Relaxed structures: HgZnS2

In HgZnS2, one Hg atom in 9 was replaced by Li or Cd. All runs used one cell of 36 atoms, in which the atoms and the lattice relaxed.

Li substituting for Hg in HgZnS2 (P3m1), 1 in 9, relaxed in PBEsol (Quantum ESPRESSO):
{"group": "R3m", "cell": {"a": 11.715, "c": 19.689}, "sites": [["Hg", "3a", 0, 0, 0.4415], ["Hg", "3a", 0, 0, 0.7722], ["Hg", "18c", 0.0052, 0.3277, 0.1081], ["Li", "3a", 0, 0, 0.105], ["S", "3a", 0, 0, 0.3155], ["S", "3a", 0, 0, 0.6458], ["S", "3a", 0, 0, 0.9842], ["S", "9b", 0.1016, 0.2032, 0.1611], ["S", "9b", 0.1077, 0.5539, 0.1613], ["S", "9b", 0.1109, 0.2219, 0.8274], ["S", "18c", 0.0009, 0.3334, 0.9807], ["Zn", "9b", 0.108, 0.216, 0.9451], ["Zn", "9b", 0.1091, 0.5545, 0.2788], ["Zn", "9b", 0.1111, 0.5555, 0.9441]]}

Cd substituting for Hg in HgZnS2 (P3m1), 1 in 9, relaxed in PBEsol (Quantum ESPRESSO):
{"group": "R3m", "cell": {"a": 11.826, "c": 19.703}, "sites": [["Cd", "3a", 0, 0, 0.11], ["Hg", "3a", 0, 0, 0.4402], ["Hg", "3a", 0, 0, 0.7735], ["Hg", "18c", 0.0002, 0.3338, 0.4404], ["S", "3a", 0, 0, 0.3134], ["S", "3a", 0, 0, 0.6467], ["S", "3a", 0, 0, 0.9823], ["S", "9b", 0.1109, 0.2218, 0.1612], ["S", "9b", 0.1109, 0.2218, 0.8285], ["S", "9b", 0.111, 0.5555, 0.1613], ["S", "18c", 0, 0.3334, 0.3135], ["Zn", "9b", 0.1105, 0.221, 0.9457], ["Zn", "9b", 0.1109, 0.5554, 0.945], ["Zn", "9b", 0.111, 0.5555, 0.2784]]}
